Relaxed structures: Fe2Co3Ag3

The amount of Ni in Fe2Co3Ag3 was varied, by putting it in place of one Fe atom (4-fold site) in cells of 32 and 16 atoms. In each cell the atoms and the lattice relaxed.

Ni substituting for Fe (4-fold site) in Fe2Co3Ag3 (P4mm), 12.5% Ni, spin-polarized, relaxed in PBEsol (VASP):
{"group": "I4mm", "cell": {"a": 7.632, "c": 14.357}, "sites": [["Ag", "8c", 0.2499, 0.2499, 0.9923], ["Ag", "8d", 0, 0.2494, 0.1326], ["Ag", "8d", 0, 0.2503, 0.6322], ["Co", "8c", 0.2497, 0.2497, 0.2675], ["Co", "8d", 0, 0.2487, 0.3672], ["Co", "8d", 0, 0.2503, 0.8673], ["Fe", "2a", 0, 0, 0.4742], ["Fe", "2a", 0, 0, 0.7688], ["Fe", "2a", 0, 0, 0.9725], ["Fe", "4b", 0, 0.5, 0.2691], ["Fe", "4b", 0, 0.5, 0.4725], ["Ni", "2a", 0, 0, 0.265]]}

Ni substituting for Fe (4-fold site) in Fe2Co3Ag3 (P4mm), 25% Ni, spin-polarized, relaxed in PBEsol (VASP):
{"group": "I4mm", "cell": {"a": 5.366, "c": 14.48}, "sites": [["Ag", "4b", 0, 0.5, 0.4925], ["Ag", "8c", 0.2499, 0.2499, 0.1327], ["Co", "4b", 0, 0.5, 0.2679], ["Co", "8c", 0.2466, 0.2466, 0.3673], ["Fe", "2a", 0, 0, 0.4761], ["Fe", "2a", 0, 0, 0.7694], ["Fe", "2a", 0, 0, 0.9702], ["Ni", "2a", 0, 0, 0.2637]]}
